Relaxed structures from a DFT study of interstitial As in RuSi (P213)

They can include metastable forms and reference structures, such as a clean host or a free molecule. Learned potentials proposed many of the starting structures, and made any amorphous part.

A periodic cell (AsRu36Si36, charge +1), relaxed in r2SCAN:
73
Lattice="0 -4.7051 -9.4102 -9.4102 0 4.7051 -4.7051 9.4102 0" pbc="T T T"
Si -2.667 -2.771 -7.663
Ru -5.354 2.879 -7.579
Si -2.815 1.898 -7.435
Si -5.387 -4.469 -6.72
Si -5.164 0.386 -6.6
Si -5.192 5.084 -6.641
Ru -7.625 -0.565 -6.477
Ru -2.967 -0.555 -6.496
Ru -7.721 4.16 -6.531
Si -4.131 -2.762 -5.854
Ru -1.84 -2.96 -5.264
Ru -6.516 -2.884 -5.184
Ru -11.218 1.772 -5.226
Ru -6.576 1.812 -5.219
Si -4.42 2.934 -5.16
Si -9.048 -1.957 -5.141
Si -9.005 2.718 -5.087
Si -6.544 -0.452 -4.283
Si -2.05 -0.404 -4.267
Si -11.391 4.218 -4.328
Si -6.719 4.243 -4.306
Ru -8.973 -4.248 -4.181
Si -11.384 -0.395 -4.243
Ru -4.141 0.867 -4.158
Ru -4.136 5.311 -4.178
Ru -8.841 0.504 -4.119
Ru -8.918 5.076 -4.08
Ru -4.365 -1.585 -4.022
As -7.58 -2.787 -2.875
Ru -9.974 -1.786 -2.882
Ru -10.01 2.825 -2.883
Ru -5.309 3.028 -2.88
Ru -5.373 7.599 -2.89
Si -7.52 1.946 -2.758
Si -2.746 2.024 -2.769
Si -7.5 6.529 -2.742
Si -5.431 -1.601 -2.132
Si -5.065 0.751 -1.962
Si -9.875 0.412 -1.921
Si -9.856 4.975 -1.879
Si -5.116 5.185 -1.925
Ru -7.597 -0.577 -1.779
Ru -3.04 -0.564 -1.792
Ru -12.341 4.14 -1.823
Ru -7.657 4.132 -1.75
Ru -2.918 4.183 -1.764
Ru -1.857 1.776 -0.584
Ru -11.158 6.469 -0.583
Ru -11.209 1.799 -0.541
Ru -6.572 1.793 -0.544
Ru -6.558 6.501 -0.527
Si -9.07 -1.88 -0.368
Si -9.019 2.749 -0.383
Si -4.339 2.803 -0.425
Si -4.351 7.487 -0.388
Si -8.832 7.441 -0.172
Si -11.366 4.256 0.414
Si -6.683 4.302 0.436
Si -6.673 8.979 0.405
Si -6.711 -0.422 0.452
Ru -4.21 0.538 0.547
Ru -8.91 0.546 0.575
Ru -8.878 5.205 0.601
Ru -4.198 5.278 0.569
Ru -5.311 2.872 1.739
Ru -9.973 2.893 1.831
Ru -10.027 7.511 1.802
Si -7.524 1.912 1.981
Si -12.227 6.595 1.979
Si -7.534 6.602 2.012
Si -9.869 0.374 2.779
Si -9.841 5.081 2.827
Ru -12.341 8.795 2.848

A periodic cell (AsRu36Si36, charge +1), relaxed in r2SCAN:
73
Lattice="0 -4.7051 -9.4102 -9.4102 0 4.7051 -4.7051 9.4102 0" pbc="T T T"
Ru -5.31 2.934 -7.649
Si -2.86 -2.752 -7.48
Si -5.138 5.145 -6.699
Si -5.137 0.476 -6.623
Ru -7.707 -0.574 -6.452
Ru -2.929 -0.527 -6.498
Ru -7.595 4.095 -6.485
Si -9.76 4.818 -6.393
Ru -6.411 -3 -5.299
Ru -1.856 -2.923 -5.283
Ru -6.536 1.777 -5.25
Ru -11.214 1.777 -5.214
Si -4.318 2.755 -5.155
Si -4.267 -1.957 -5.131
Si -8.989 2.715 -5.066
Si -9.305 -1.681 -4.988
Ru -8.888 -4.041 -4.286
Si -2.006 -0.461 -4.321
Si -11.447 -0.404 -4.255
Si -6.678 -0.436 -4.284
Si -6.635 4.283 -4.3
Si -11.387 4.244 -4.234
Ru -4.208 5.271 -4.19
Ru -8.904 0.543 -4.103
Ru -4.177 0.543 -4.148
Ru -8.842 5.201 -4.125
Ru -5.287 -1.858 -2.961
Ru -9.984 2.891 -2.869
Ru -5.279 2.903 -2.95
Ru -5.304 7.564 -2.945
Si -7.486 -2.804 -2.802
Ru -10.056 -1.788 -2.836
Si -7.495 1.958 -2.819
Si -2.904 1.998 -2.77
Si -7.519 6.623 -2.766
Si -12.194 1.939 -2.728
Si -5.186 0.369 -1.981
Si -5.184 5.113 -1.963
As -0.646 0.251 -1.863
Si -9.844 0.417 -1.885
Si -9.825 5.086 -1.924
Ru -7.637 -0.598 -1.843
Ru -3.012 -0.597 -1.772
Ru -7.619 4.13 -1.785
Ru -12.349 4.162 -1.829
Ru -2.991 4.216 -1.79
Ru -6.492 1.81 -0.656
Ru -11.225 6.455 -0.583
Ru -6.531 6.487 -0.564
Si -9.053 -1.953 -0.454
Ru -11.213 1.765 -0.518
Ru -1.974 1.821 -0.517
Si -9 2.762 -0.356
Si -4.302 2.774 -0.426
Si -9.025 7.41 -0.409
Si -4.314 7.445 -0.387
Si -6.65 -0.671 0.242
Si -11.431 4.297 0.379
Si -6.67 4.293 0.418
Ru -8.869 5.215 0.534
Si -6.815 8.978 0.49
Ru -4.163 5.317 0.588
Ru -4.348 0.505 0.685
Ru -8.793 0.563 0.667
Si -6.523 1.226 1.557
Ru -10.116 2.952 1.808
Ru -5.219 3.036 1.77
Ru -10.006 7.475 1.815
Si -7.481 6.581 1.937
Si -12.222 6.557 1.964
Si -8.278 1.841 2.75
Si -9.886 5.142 2.752
Ru -12.282 8.77 2.924

A periodic cell (AsRu80Si80, charge +1), relaxed in r2SCAN:
161
Lattice="4.7051 9.4102 9.4102 9.4102 -4.7051 9.4102 4.7051 9.4102 -9.4102" pbc="T T T"
Ru 6.479 8.835 -6.515
Si 5.102 7.471 -5.13
Si 7.459 8.972 -4.299
Si 7.454 13.753 -4.252
Ru 5.279 10.009 -4.184
Ru 5.234 5.284 -4.138
Ru 8.842 7.623 -2.92
Ru 4.128 7.657 -2.937
Ru 8.801 12.327 -2.892
Si 6.629 6.64 -2.761
Si 6.604 11.358 -2.752
Si 4.27 5.091 -1.933
Si 8.973 5.121 -1.947
Si 8.992 9.81 -1.914
Si 8.986 14.54 -1.928
Ru 6.473 4.137 -1.817
Ru 6.504 8.883 -1.828
Ru 11.207 8.85 -1.784
Ru 7.647 6.519 -0.581
Ru 12.301 6.496 -0.582
Ru 7.613 11.215 -0.565
Ru 2.961 1.825 -0.495
Si 5.009 7.651 -0.489
Si 9.837 7.473 -0.424
Si 9.811 12.186 -0.412
Si 2.909 4.272 0.388
Si 7.401 4.32 0.41
Si 12.175 4.282 0.412
Si 7.463 9.007 0.388
Si 12.177 8.997 0.412
Si 7.447 13.705 0.409
Ru 0.442 0.479 0.537
Ru 5.287 5.571 0.51
Ru 5.258 10.009 0.52
Ru 9.962 14.669 0.54
Ru 9.968 5.271 0.559
Ru 9.971 9.991 0.551
Ru 5.104 3.11 0.671
As 1.879 1.924 1.8
Ru 8.808 2.925 1.772
Ru 8.868 7.644 1.773
Ru 13.567 7.646 1.785
Ru 4.1 7.747 1.785
Ru 8.833 12.338 1.782
Ru 8.82 16.967 1.805
Si 6.674 1.83 1.939
Si 11.359 6.648 1.908
Si 6.696 6.73 1.907
Si 6.632 11.361 1.918
Si 11.348 11.362 1.913
Si 11.312 16.03 1.942
Si 4.022 3.108 2.562
Si 8.988 5.124 2.738
Si 4.357 5.468 2.709
Si 4.298 0.276 2.821
Si 13.648 5.061 2.76
Si 9 9.84 2.75
Si 13.71 9.839 2.755
Si 8.983 14.541 2.76
Ru 11.184 4.129 2.891
Ru 6.385 4.17 2.889
Ru 6.48 8.876 2.895
Ru 11.21 8.852 2.879
Ru 11.189 13.558 2.909
Ru 2.982 1.777 4.116
Ru 7.596 1.796 4.144
Ru 7.591 6.47 4.102
Ru 12.316 6.493 4.112
Ru 7.591 11.198 4.108
Ru 12.314 11.209 4.112
Ru 12.299 1.79 4.152
Si 9.817 7.442 4.219
Si 9.792 12.173 4.231
Ru 12.303 15.907 4.154
Si 9.808 2.763 4.275
Si 5.097 7.524 4.303
Si 14.504 7.52 4.299
Si 14.521 12.19 4.273
Si 5.309 2.771 4.544
Si 7.48 -0.422 5.136
Si 7.472 4.292 5.097
Si 12.163 4.296 5.092
Si 7.442 8.98 5.082
Si 12.144 8.986 5.084
Si 7.436 13.718 5.113
Si 12.15 13.734 5.139
Ru 9.962 5.244 5.216
Ru 9.923 9.945 5.197
Ru 5.274 0.538 5.304
Ru 9.946 0.561 5.264
Ru 5.243 5.274 5.256
Ru 5.251 9.977 5.266
Ru 14.658 9.97 5.251
Ru 14.663 14.685 5.273
Ru 8.829 7.526 6.418
Si 11.474 11.333 6.426
Ru 8.833 12.288 6.403
Ru 8.848 -1.796 6.502
Ru 8.832 2.911 6.481
Ru 4.095 7.608 6.491
Ru 13.514 7.634 6.482
Ru 13.57 12.328 6.473
Si 6.634 -2.763 6.636
Si 11.337 1.947 6.622
Si 6.616 6.603 6.626
Si 11.305 6.653 6.61
Si 6.662 1.899 6.687
Si 6.632 11.33 6.664
Si 16.02 11.349 6.652
Si 8.75 9.654 7.322
Si 8.98 5.111 7.436
Si 13.685 5.163 7.425
Si 9.016 0.407 7.481
Ru 6.496 8.799 7.532
Ru 11.122 8.888 7.541
Si 13.678 9.824 7.46
Ru 11.202 -0.568 7.616
Ru 6.479 4.124 7.606
Ru 11.175 4.165 7.587
Ru 15.874 8.859 7.614
Ru 15.88 13.55 7.626
Si 10.011 11.343 8.239
Ru 12.283 1.82 8.823
Ru 7.608 6.479 8.82
Ru 12.292 6.526 8.823
Ru 7.643 1.784 8.856
Ru 12.318 11.167 8.855
Ru 17.006 11.196 8.85
Si 9.793 -1.946 8.955
Si 9.843 2.754 8.985
Si 5.092 7.482 8.99
Si 9.809 7.462 8.978
Si 14.501 7.496 8.983
Si 14.519 12.181 9.001
Si 7.465 4.289 9.807
Si 12.139 4.327 9.78
Si 7.439 8.94 9.767
Si 12.159 8.926 9.785
Ru 9.956 5.264 9.945
Ru 10.016 0.545 9.983
Ru 9.955 9.776 10.035
Ru 14.648 9.969 9.977
Ru 8.849 2.919 11.184
Ru 8.811 7.545 11.204
Ru 13.535 7.61 11.2
Si 11.33 1.99 11.319
Si 11.33 6.618 11.358
Si 16.03 11.33 11.352
Si 8.966 5.125 12.162
Si 13.708 5.187 12.172
Si 13.688 9.806 12.182
Ru 11.267 -0.558 12.319
Ru 11.161 4.177 12.32
Ru 15.885 8.849 12.319
Ru 11.199 8.809 12.364
Ru 12.279 1.841 13.544
Ru 12.317 6.495 13.569
Si 9.804 7.448 13.707
Si 14.522 7.472 13.706
Si 12.15 4.296 14.525
Si 13.683 5.086 16.885

A periodic cell (AsRu36Si36, charge +1), relaxed in HSE06:
73
Lattice="0 -4.7051 -9.4102 -9.4102 0 4.7051 -4.7051 9.4102 0" pbc="T T T"
Si -2.666 -2.759 -7.657
Ru -5.363 2.876 -7.586
Si -2.813 1.906 -7.431
Si -5.38 -4.476 -6.705
Si -5.154 0.382 -6.596
Si -5.191 5.074 -6.649
Ru -7.646 -0.58 -6.461
Ru -2.971 -0.557 -6.488
Ru -7.732 4.131 -6.52
Si -4.143 -2.724 -5.822
Ru -1.832 -2.97 -5.295
Ru -6.496 -2.869 -5.179
Ru -11.205 1.761 -5.249
Ru -6.567 1.803 -5.226
Si -4.418 2.914 -5.15
Si -9.049 -1.963 -5.131
Si -9.009 2.715 -5.081
Si -11.387 -0.382 -4.253
Si -6.542 -0.448 -4.297
Si -2.055 -0.393 -4.274
Si -11.403 4.232 -4.334
Si -6.717 4.245 -4.314
Ru -8.991 -4.25 -4.154
Ru -4.139 5.31 -4.16
Ru -8.832 0.522 -4.106
Ru -4.129 0.869 -4.148
Ru -8.888 5.094 -4.088
Ru -4.391 -1.572 -3.988
As -7.589 -2.786 -2.882
Ru -9.986 -1.762 -2.902
Ru -10.023 2.848 -2.901
Ru -5.321 3.032 -2.885
Ru -5.389 7.612 -2.908
Si -7.519 1.95 -2.757
Si -2.735 2.026 -2.771
Si -7.51 6.542 -2.743
Si -5.457 -1.616 -2.125
Si -5.059 0.751 -1.973
Si -9.87 0.419 -1.927
Si -9.848 4.989 -1.903
Si -5.123 5.175 -1.927
Ru -7.62 -0.594 -1.763
Ru -3.054 -0.567 -1.78
Ru -12.362 4.127 -1.81
Ru -2.938 4.166 -1.753
Ru -7.673 4.115 -1.735
Ru -11.193 1.794 -0.553
Ru -6.553 1.778 -0.561
Ru -1.84 1.762 -0.594
Ru -11.157 6.447 -0.588
Ru -6.548 6.491 -0.542
Si -9.07 -1.897 -0.362
Si -9.019 2.74 -0.378
Si -4.342 2.803 -0.41
Si -4.351 7.495 -0.384
Si -8.84 7.424 -0.181
Si -6.705 -0.424 0.444
Si -11.372 4.257 0.407
Si -6.684 4.301 0.431
Si -6.671 8.979 0.406
Ru -4.19 0.55 0.56
Ru -8.881 0.559 0.587
Ru -8.863 5.214 0.613
Ru -4.184 5.286 0.578
Ru -5.316 2.883 1.737
Ru -9.983 2.905 1.817
Ru -10.026 7.524 1.779
Si -7.513 1.918 1.992
Si -12.22 6.598 1.97
Si -7.523 6.597 2.018
Si -9.857 0.364 2.773
Si -9.838 5.08 2.817
Ru -12.336 8.772 2.842

A periodic cell (AsRu36Si36, net moment 1 μB), relaxed in HSE06:
73
Lattice="0 -4.7051 -9.4102 -9.4102 0 4.7051 -4.7051 9.4102 0" pbc="T T T"
Si -2.657 -2.763 -7.673
Ru -5.369 2.889 -7.591
Si -2.81 1.901 -7.43
Si -5.377 -4.498 -6.72
Si -5.155 0.385 -6.591
Si -5.188 5.079 -6.649
Ru -7.651 -0.578 -6.455
Ru -2.976 -0.556 -6.487
Ru -7.725 4.146 -6.523
Si -4.137 -2.741 -5.84
Ru -1.827 -2.968 -5.285
Ru -6.504 -2.89 -5.196
Ru -11.208 1.756 -5.223
Ru -6.567 1.801 -5.23
Si -4.417 2.908 -5.15
Si -9.048 -1.96 -5.13
Si -9.012 2.713 -5.092
Si -6.538 -0.446 -4.292
Si -2.06 -0.403 -4.271
Si -11.394 4.223 -4.33
Si -6.715 4.247 -4.317
Ru -8.966 -4.256 -4.16
Si -11.39 -0.395 -4.248
Ru -4.135 5.303 -4.167
Ru -8.832 0.523 -4.104
Ru -4.123 0.867 -4.137
Ru -8.888 5.09 -4.09
Ru -4.4 -1.579 -4.006
As -7.586 -2.784 -2.884
Ru -9.974 -1.756 -2.885
Ru -10.016 2.845 -2.896
Ru -5.324 3.032 -2.887
Ru -5.371 7.612 -2.906
Si -7.516 1.954 -2.76
Si -2.723 2.024 -2.762
Si -7.505 6.546 -2.752
Si -5.446 -1.609 -2.127
Si -5.052 0.75 -1.954
Si -9.866 0.416 -1.923
Si -9.847 4.99 -1.904
Si -5.128 5.175 -1.93
Ru -7.608 -0.59 -1.768
Ru -3.071 -0.592 -1.787
Ru -12.36 4.119 -1.81
Ru -2.947 4.173 -1.754
Ru -7.675 4.121 -1.735
Ru -11.185 1.788 -0.555
Ru -6.56 1.792 -0.561
Ru -1.812 1.787 -0.591
Ru -11.159 6.447 -0.598
Ru -6.549 6.493 -0.547
Si -9.059 -1.898 -0.36
Si -9.013 2.737 -0.383
Si -4.338 2.806 -0.401
Si -4.351 7.488 -0.38
Si -8.853 7.438 -0.169
Si -6.689 -0.419 0.443
Si -11.371 4.258 0.406
Si -6.687 4.308 0.429
Si -6.687 9.003 0.399
Ru -8.878 0.552 0.587
Ru -4.234 0.577 0.568
Ru -8.861 5.22 0.608
Ru -4.191 5.287 0.585
Ru -5.331 2.897 1.741
Ru -9.974 2.912 1.799
Ru -10.052 7.484 1.788
Si -7.522 1.923 1.987
Si -12.233 6.586 1.985
Si -7.53 6.604 2.019
Si -9.865 0.371 2.773
Si -9.846 5.084 2.815
Ru -12.342 8.772 2.854

A periodic cell (AsRu36Si36, charge +1), relaxed in DD-RSH-CAM:
73
Lattice="0 -4.7051 -9.4102 -9.4102 0 4.7051 -4.7051 9.4102 0" pbc="T T T"
Si -2.665 -2.761 -7.661
Ru -5.361 2.877 -7.583
Si -2.812 1.903 -7.431
Si -5.38 -4.478 -6.712
Si -5.156 0.383 -6.598
Si -5.191 5.079 -6.648
Ru -7.639 -0.574 -6.468
Ru -2.971 -0.547 -6.489
Ru -7.727 4.137 -6.526
Si -4.141 -2.729 -5.826
Ru -1.839 -2.97 -5.287
Ru -6.505 -2.873 -5.181
Ru -11.207 1.766 -5.241
Ru -6.57 1.806 -5.222
Si -4.419 2.921 -5.152
Si -9.051 -1.962 -5.134
Si -9.006 2.715 -5.082
Si -6.545 -0.452 -4.295
Si -2.056 -0.396 -4.271
Si -11.396 4.226 -4.332
Si -6.72 4.245 -4.312
Ru -8.983 -4.257 -4.17
Si -11.387 -0.385 -4.249
Ru -4.135 5.312 -4.168
Ru -8.837 0.514 -4.112
Ru -4.133 0.872 -4.149
Ru -8.902 5.086 -4.087
Ru -4.378 -1.574 -3.993
As -7.592 -2.79 -2.878
Ru -9.983 -1.769 -2.893
Ru -10.017 2.838 -2.893
Ru -5.318 3.033 -2.884
Ru -5.386 7.606 -2.901
Si -7.521 1.947 -2.755
Si -2.737 2.027 -2.77
Si -7.507 6.537 -2.742
Si -5.451 -1.612 -2.126
Si -5.061 0.754 -1.969
Si -9.874 0.417 -1.925
Si -9.852 4.985 -1.895
Si -5.119 5.178 -1.927
Ru -7.616 -0.588 -1.771
Ru -3.045 -0.565 -1.783
Ru -12.354 4.13 -1.814
Ru -2.931 4.173 -1.754
Ru -7.669 4.121 -1.74
Ru -6.559 1.784 -0.554
Ru -1.846 1.766 -0.593
Ru -11.157 6.453 -0.584
Ru -11.194 1.796 -0.548
Ru -6.552 6.494 -0.537
Si -9.073 -1.893 -0.364
Si -9.017 2.743 -0.378
Si -4.341 2.805 -0.413
Si -4.352 7.49 -0.387
Si -8.834 7.43 -0.177
Si -6.707 -0.424 0.442
Si -11.37 4.256 0.411
Si -6.683 4.302 0.431
Si -6.671 8.98 0.404
Ru -4.196 0.547 0.555
Ru -8.891 0.553 0.583
Ru -8.868 5.211 0.608
Ru -4.189 5.286 0.573
Ru -5.314 2.878 1.739
Ru -9.978 2.9 1.822
Ru -10.024 7.517 1.786
Si -7.517 1.917 1.988
Si -12.221 6.598 1.973
Si -7.524 6.597 2.019
Si -9.861 0.366 2.773
Si -9.839 5.079 2.819
Ru -12.333 8.781 2.844

A periodic cell (AsRu36Si36, net moment 1 μB), relaxed in DD-RSH-CAM:
73
Lattice="0 -4.7051 -9.4102 -9.4102 0 4.7051 -4.7051 9.4102 0" pbc="T T T"
Si -2.661 -2.768 -7.674
Ru -5.367 2.883 -7.583
Si -2.81 1.9 -7.432
Si -5.38 -4.498 -6.723
Si -5.157 0.387 -6.594
Si -5.192 5.08 -6.646
Ru -7.644 -0.571 -6.464
Ru -2.973 -0.548 -6.49
Ru -7.722 4.152 -6.526
Si -4.138 -2.745 -5.842
Ru -1.834 -2.964 -5.28
Ru -6.505 -2.881 -5.19
Ru -11.211 1.76 -5.217
Ru -6.572 1.802 -5.223
Si -4.419 2.915 -5.153
Si -9.043 -1.958 -5.133
Si -9.01 2.714 -5.092
Si -6.54 -0.451 -4.291
Si -2.058 -0.404 -4.268
Si -11.392 4.222 -4.332
Si -6.719 4.247 -4.314
Ru -8.978 -4.26 -4.171
Si -11.39 -0.395 -4.246
Ru -4.133 5.303 -4.173
Ru -8.838 0.515 -4.11
Ru -4.126 0.871 -4.141
Ru -8.9 5.083 -4.088
Ru -4.381 -1.581 -4.006
As -7.587 -2.789 -2.884
Ru -9.974 -1.769 -2.883
Ru -10.012 2.837 -2.889
Ru -5.321 3.033 -2.885
Ru -5.373 7.606 -2.897
Si -7.52 1.951 -2.759
Si -2.723 2.023 -2.763
Si -7.502 6.542 -2.748
Si -5.442 -1.605 -2.129
Si -5.054 0.754 -1.954
Si -9.871 0.414 -1.923
Si -9.851 4.986 -1.896
Si -5.124 5.179 -1.928
Ru -7.609 -0.585 -1.774
Ru -3.058 -0.583 -1.785
Ru -12.354 4.125 -1.818
Ru -2.938 4.175 -1.758
Ru -7.671 4.127 -1.74
Ru -11.189 1.791 -0.551
Ru -6.567 1.795 -0.557
Ru -1.816 1.792 -0.585
Ru -11.16 6.454 -0.595
Ru -6.553 6.497 -0.539
Si -9.063 -1.894 -0.36
Si -9.012 2.738 -0.384
Si -4.338 2.81 -0.407
Si -4.353 7.489 -0.383
Si -8.845 7.442 -0.165
Si -6.691 -0.421 0.443
Si -11.369 4.256 0.408
Si -6.686 4.308 0.43
Si -6.686 9.001 0.404
Ru -8.886 0.547 0.582
Ru -4.236 0.573 0.558
Ru -8.866 5.215 0.602
Ru -4.194 5.285 0.58
Ru -5.324 2.891 1.739
Ru -9.969 2.904 1.805
Ru -10.047 7.476 1.793
Si -7.521 1.92 1.986
Si -12.232 6.587 1.985
Si -7.533 6.603 2.021
Si -9.864 0.371 2.773
Si -9.847 5.083 2.816
Ru -12.332 8.777 2.848
